Relaxed structures: Mg2CdHgSe4

Films of Mg2CdHgSe4 with (11-20) faces were cut to different thicknesses. Each has the bulk's composition, and bare surfaces. Indices refer to the conventional cell of the ordered crystal (P3m1). The in-plane lattice was held at the bulk's, and all atoms relaxed.

Mg2CdHgSe4 (P3m1), relaxed in HSE06:
{"group": "P3m1", "cell": {"a": 4.298, "c": 13.913}, "sites": [["Cd", "1a", 0, 0, 0.7543], ["Hg", "1c", "2/3", "1/3", 0.4942], ["Mg", "1a", 0, 0, 0.2474], ["Mg", "1c", "2/3", "1/3", 0.006], ["Se", "1a", 0, 0, 0.0618], ["Se", "1a", 0, 0, 0.5625], ["Se", "1c", "2/3", "1/3", 0.3021], ["Se", "1c", "2/3", "1/3", 0.82]]}

Mg2CdHgSe4 (P3m1), relaxed in PBEsol:
{"group": "P3m1", "cell": {"a": 4.276, "c": 13.808}, "sites": [["Cd", "1a", 0, 0, 0.7541], ["Hg", "1c", "2/3", "1/3", 0.495], ["Mg", "1a", 0, 0, 0.248], ["Mg", "1c", "2/3", "1/3", 0.0056], ["Se", "1a", 0, 0, 0.0614], ["Se", "1a", 0, 0, 0.5628], ["Se", "1c", "2/3", "1/3", 0.3026], ["Se", "1c", "2/3", "1/3", 0.8186]]}

The (11-20) surface of Mg2CdHgSe4 (P3m1), 4.3 Å film, relaxed in HSE06:
16
Lattice="13.9052 0 0 0 7.4412 0 0 0 15.1381" pbc="T T F"
Se 5.953 3.777 6.225
Se 2.419 6.265 6.28
Se 12.923 3.637 6.412
Se 9.512 6.17 6.358
Cd 3.558 4.108 7.156
Mg 10.589 4.078 7.213
Mg 0.127 5.746 7.173
Hg 7.086 5.907 7.247
Mg 10.589 0.357 7.925
Hg 7.086 2.186 7.892
Cd 3.558 0.387 7.983
Mg 0.127 2.025 7.965
Se 12.923 7.358 8.726
Se 9.512 2.449 8.78
Se 5.953 0.056 8.913
Se 2.419 2.544 8.858

The (11-20) surface of Mg2CdHgSe4 (P3m1), 4.3 Å film, relaxed in PBEsol:
16
Lattice="13.8076 0 0 0 7.4065 0 0 0 15.1381" pbc="T T F"
Se 5.907 3.804 6.224
Se 9.441 6.131 6.323
Se 2.408 6.232 6.274
Se 12.826 3.586 6.382
Cd 3.535 4.094 7.182
Mg 10.512 4.057 7.239
Mg 0.132 5.676 7.203
Hg 7.041 5.922 7.266
Mg 10.512 0.353 7.899
Mg 0.132 1.972 7.935
Hg 7.041 2.219 7.872
Cd 3.535 0.391 7.956
Se 9.441 2.428 8.815
Se 12.826 7.289 8.756
Se 5.907 0.1 8.914
Se 2.408 2.529 8.864

The (11-20) surface of Mg2CdHgSe4 (P3m1), 4.3 Å film, relaxed in r2SCAN:
16
Lattice="13.9185 0 0 0 7.4341 0 0 0 15.1381" pbc="T T F"
Se 5.952 3.772 6.196
Se 2.429 6.27 6.276
Se 12.939 3.638 6.423
Se 9.512 6.152 6.365
Cd 3.57 4.112 7.158
Mg 10.598 4.064 7.214
Mg 0.139 5.743 7.175
Hg 7.079 5.898 7.268
Mg 10.598 0.347 7.925
Hg 7.079 2.181 7.87
Cd 3.57 0.395 7.98
Mg 0.139 2.025 7.963
Se 12.939 7.355 8.715
Se 9.512 2.435 8.773
Se 5.952 0.055 8.942
Se 2.429 2.553 8.862

The (11-20) surface of Mg2CdHgSe4 (P3m1), 6.4 Å film, relaxed in HSE06:
24
Lattice="13.9052 0 0 0 7.4412 0 0 0 17.2762" pbc="T T F"
Se 6.021 3.5 6.285
Se 2.486 6.406 6.306
Se 13.028 3.632 6.428
Se 9.666 6.343 6.415
Cd 3.576 4.15 6.834
Mg 10.627 4.07 6.906
Hg 7.236 5.691 6.858
Mg 0.106 5.879 6.873
Mg 10.318 0.052 8.638
Hg 6.653 2.455 8.638
Se 9.525 2.55 8.638
Mg 13.736 2.517 8.638
Se 2.465 2.562 8.638
Se 5.986 7.294 8.638
Cd 3.266 7.418 8.638
Se 12.968 7.428 8.638
Cd 3.576 4.15 10.443
Mg 10.627 4.07 10.37
Hg 7.236 5.691 10.419
Mg 0.106 5.879 10.403
Se 13.028 3.632 10.848
Se 9.666 6.343 10.861
Se 6.021 3.5 10.992
Se 2.486 6.406 10.97

The (11-20) surface of Mg2CdHgSe4 (P3m1), 6.4 Å film, relaxed in PBEsol:
24
Lattice="13.8076 0 0 0 7.4065 0 0 0 17.2762" pbc="T T F"
Se 5.976 3.482 6.29
Se 2.497 6.382 6.309
Se 12.941 3.588 6.411
Se 9.587 6.333 6.402
Cd 3.562 4.142 6.893
Mg 10.549 4.068 6.916
Hg 7.176 5.664 6.908
Mg 0.12 5.829 6.89
Mg 10.223 0.04 8.638
Se 2.446 2.526 8.638
Hg 6.624 2.48 8.638
Se 9.442 2.538 8.638
Mg 13.619 2.501 8.638
Se 5.939 7.292 8.638
Cd 3.242 7.362 8.638
Se 12.867 7.381 8.638
Cd 3.562 4.142 10.383
Mg 10.549 4.068 10.36
Hg 7.176 5.664 10.368
Mg 0.12 5.829 10.386
Se 12.941 3.588 10.866
Se 9.587 6.333 10.874
Se 5.976 3.482 10.986
Se 2.497 6.382 10.967

The (11-20) surface of Mg2CdHgSe4 (P3m1), 6.4 Å film, relaxed in r2SCAN:
24
Lattice="13.9185 0 0 0 7.4341 0 0 0 17.2762" pbc="T T F"
Se 6.014 3.476 6.268
Se 2.487 6.415 6.301
Se 13.045 3.635 6.434
Se 9.683 6.336 6.421
Mg 10.641 4.06 6.908
Cd 3.584 4.167 6.85
Hg 7.257 5.653 6.872
Mg 0.107 5.884 6.871
Mg 10.329 0.065 8.638
Hg 6.616 2.456 8.638
Mg 13.761 2.516 8.638
Se 2.472 2.56 8.638
Se 9.525 2.553 8.638
Se 5.982 7.27 8.638
Cd 3.271 7.409 8.638
Se 12.981 7.429 8.638
Mg 10.641 4.06 10.369
Cd 3.584 4.167 10.426
Hg 7.257 5.653 10.404
Mg 0.107 5.884 10.405
Se 13.045 3.635 10.842
Se 9.683 6.336 10.855
Se 6.014 3.476 11.008
Se 2.487 6.415 10.975

The (11-20) surface of Mg2CdHgSe4 (P3m1), 8.6 Å film, relaxed in HSE06:
32
Lattice="13.9052 0 0 0 7.4412 0 0 0 19.4143" pbc="T T F"
Se 6.022 3.577 6.233
Se 2.487 6.343 6.246
Se 13.039 3.65 6.415
Se 9.684 6.305 6.386
Hg 7.258 5.722 6.933
Cd 3.601 4.143 6.958
Mg 0.163 5.838 7.027
Mg 10.681 4.101 7.055
Cd 3.34 0.018 8.454
Mg 10.35 0.036 8.55
Hg 6.821 2.46 8.467
Mg 13.767 2.469 8.534
Se 6.021 7.355 8.643
Se 2.468 2.532 8.696
Se 9.569 2.513 8.702
Se 12.971 7.427 8.701
Se 12.971 3.706 10.713
Se 9.569 6.234 10.713
Se 2.468 6.253 10.719
Se 6.021 3.635 10.772
Mg 10.35 3.757 10.865
Hg 6.821 6.181 10.948
Mg 13.767 6.19 10.881
Cd 3.34 3.738 10.96
Mg 10.681 0.38 12.36
Mg 0.163 2.118 12.387
Cd 3.601 0.422 12.456
Hg 7.258 2.001 12.482
Se 9.684 2.585 13.029
Se 13.039 7.37 12.999
Se 2.487 2.623 13.168
Se 6.022 7.297 13.181

The (11-20) surface of Mg2CdHgSe4 (P3m1), 8.6 Å film, relaxed in PBEsol:
32
Lattice="13.8076 0 0 0 7.4065 0 0 0 19.4143" pbc="T T F"
Se 5.96 3.547 6.261
Se 2.496 6.323 6.259
Se 12.961 3.619 6.398
Se 9.612 6.289 6.369
Cd 3.58 4.147 7.037
Hg 7.215 5.665 6.964
Mg 10.621 4.106 7.095
Mg 0.189 5.787 7.08
Cd 3.326 0.007 8.466
Mg 10.25 0.037 8.545
Hg 6.759 2.48 8.506
Mg 13.658 2.451 8.529
Se 5.982 7.335 8.628
Se 2.455 2.504 8.719
Se 9.484 2.506 8.712
Se 12.865 7.386 8.718
Se 12.865 3.683 10.697
Se 2.455 6.208 10.695
Se 9.484 6.21 10.702
Se 5.982 3.631 10.786
Cd 3.326 3.71 10.948
Mg 10.25 3.74 10.87
Hg 6.759 6.183 10.908
Mg 13.658 6.154 10.886
Mg 10.621 0.403 12.32
Mg 0.189 2.084 12.334
Cd 3.58 0.444 12.377
Hg 7.215 1.962 12.45
Se 9.612 2.586 13.045
Se 12.961 7.322 13.016
Se 2.496 2.62 13.155
Se 5.96 7.25 13.153

The (11-20) surface of Mg2CdHgSe4 (P3m1), 8.6 Å film, relaxed in r2SCAN:
32
Lattice="13.9185 0 0 0 7.4341 0 0 0 19.4143" pbc="T T F"
Se 6.004 3.545 6.226
Se 2.491 6.351 6.24
Se 13.061 3.651 6.424
Se 9.703 6.303 6.395
Hg 7.287 5.662 6.926
Cd 3.605 4.163 6.99
Mg 0.167 5.844 7.023
Mg 10.699 4.092 7.051
Cd 3.35 0.018 8.453
Hg 6.799 2.476 8.493
Mg 13.784 2.47 8.542
Mg 10.357 0.044 8.563
Se 6.024 7.337 8.616
Se 2.471 2.529 8.705
Se 9.573 2.517 8.696
Se 12.982 7.426 8.698
Se 12.982 3.709 10.717
Se 2.471 6.246 10.709
Se 9.573 6.234 10.718
Se 6.024 3.62 10.798
Mg 10.357 3.761 10.852
Hg 6.799 6.193 10.921
Mg 13.784 6.187 10.872
Cd 3.35 3.735 10.961
Cd 3.605 0.446 12.425
Mg 10.699 0.375 12.363
Mg 0.167 2.127 12.391
Hg 7.287 1.945 12.488
Se 9.703 2.586 13.019
Se 13.061 7.368 12.99
Se 2.491 2.634 13.174
Se 6.004 7.262 13.188

The (11-20) surface of Mg2CdHgSe4 (P3m1), 10.7 Å film, relaxed in HSE06:
40
Lattice="13.9052 0 0 0 7.4412 0 0 0 21.5524" pbc="T T F"
Se 6.045 3.539 6.228
Se 2.516 6.372 6.265
Se 13.07 3.643 6.449
Se 9.72 6.333 6.424
Cd 3.623 4.152 6.892
Hg 7.305 5.67 6.862
Mg 10.706 4.107 7.03
Mg 0.184 5.848 6.992
Hg 6.821 2.456 8.508
Cd 3.339 7.432 8.531
Se 6.027 7.352 8.547
Mg 10.37 0.039 8.621
Se 2.475 2.517 8.599
Se 9.572 2.507 8.646
Mg 13.775 2.491 8.605
Se 12.985 0.005 8.651
Cd 3.369 3.731 10.776
Se 6.041 3.666 10.776
Mg 10.359 3.725 10.776
Se 12.971 3.721 10.776
Se 2.46 6.24 10.776
Hg 6.909 6.227 10.776
Se 9.62 6.223 10.776
Mg 13.763 6.206 10.776
Mg 10.37 0.039 12.932
Se 12.985 0.005 12.902
Se 9.572 2.507 12.907
Mg 13.775 2.491 12.947
Se 2.475 2.517 12.954
Hg 6.821 2.456 13.044
Cd 3.339 7.432 13.021
Se 6.027 7.352 13.006
Mg 10.706 4.107 14.522
Mg 0.184 5.848 14.56
Cd 3.623 4.152 14.661
Hg 7.305 5.67 14.691
Se 13.07 3.643 15.103
Se 9.72 6.333 15.128
Se 6.045 3.539 15.324
Se 2.516 6.372 15.287

The (11-20) surface of Mg2CdHgSe4 (P3m1), 10.7 Å film, relaxed in PBEsol:
40
Lattice="13.8076 0 0 0 7.4065 0 0 0 21.5524" pbc="T T F"
Se 5.986 3.507 6.257
Se 2.537 6.357 6.293
Se 12.996 3.612 6.444
Se 9.643 6.328 6.42
Hg 7.26 5.611 6.909
Cd 3.607 4.155 6.98
Mg 0.218 5.8 7.041
Mg 10.648 4.122 7.069
Hg 6.759 2.447 8.533
Mg 10.272 0.044 8.627
Se 2.464 2.488 8.624
Se 9.485 2.505 8.647
Mg 13.67 2.48 8.616
Se 5.989 7.314 8.556
Cd 3.329 7.387 8.561
Se 12.88 0.005 8.652
Cd 3.338 3.712 10.776
Se 5.987 3.653 10.776
Mg 10.265 3.704 10.776
Se 12.87 3.706 10.776
Se 2.444 6.206 10.776
Hg 6.852 6.195 10.776
Se 9.543 6.195 10.776
Mg 13.648 6.185 10.776
Mg 10.272 0.044 12.925
Se 12.88 0.005 12.9
Se 2.464 2.488 12.929
Se 9.485 2.505 12.906
Mg 13.67 2.48 12.937
Hg 6.759 2.447 13.019
Se 5.989 7.314 12.996
Cd 3.329 7.387 12.991
Mg 10.648 4.122 14.484
Mg 0.218 5.8 14.511
Cd 3.607 4.155 14.572
Hg 7.26 5.611 14.644
Se 12.996 3.612 15.108
Se 9.643 6.328 15.132
Se 5.986 3.507 15.296
Se 2.537 6.357 15.26

The (11-20) surface of Mg2CdHgSe4 (P3m1), 10.7 Å film, relaxed in r2SCAN:
40
Lattice="13.9185 0 0 0 7.4341 0 0 0 21.5524" pbc="T T F"
Se 6.019 3.496 6.22
Se 2.52 6.388 6.269
Se 9.741 6.334 6.436
Se 13.093 3.65 6.461
Hg 7.353 5.577 6.84
Cd 3.624 4.178 6.924
Mg 10.729 4.105 7.04
Mg 0.19 5.859 6.997
Hg 6.789 2.434 8.526
Se 6.033 7.309 8.515
Cd 3.353 7.427 8.543
Mg 10.378 0.057 8.633
Se 2.479 2.515 8.607
Se 9.568 2.516 8.644
Mg 13.795 2.495 8.615
Se 12.993 0.016 8.653
Cd 3.379 3.733 10.776
Se 6.045 3.674 10.776
Mg 10.359 3.724 10.776
Se 12.976 3.725 10.776
Se 2.455 6.238 10.776
Se 9.635 6.225 10.776
Mg 13.771 6.207 10.776
Hg 6.913 6.27 10.776
Se 12.993 0.016 12.899
Mg 10.378 0.057 12.92
Se 2.479 2.515 12.945
Se 9.568 2.516 12.908
Mg 13.795 2.495 12.937
Hg 6.789 2.434 13.026
Se 6.033 7.309 13.037
Cd 3.353 7.427 13.01
Mg 10.729 4.105 14.512
Cd 3.624 4.178 14.628
Mg 0.19 5.859 14.555
Hg 7.353 5.577 14.712
Se 13.093 3.65 15.091
Se 9.741 6.334 15.117
Se 6.019 3.496 15.332
Se 2.52 6.388 15.284
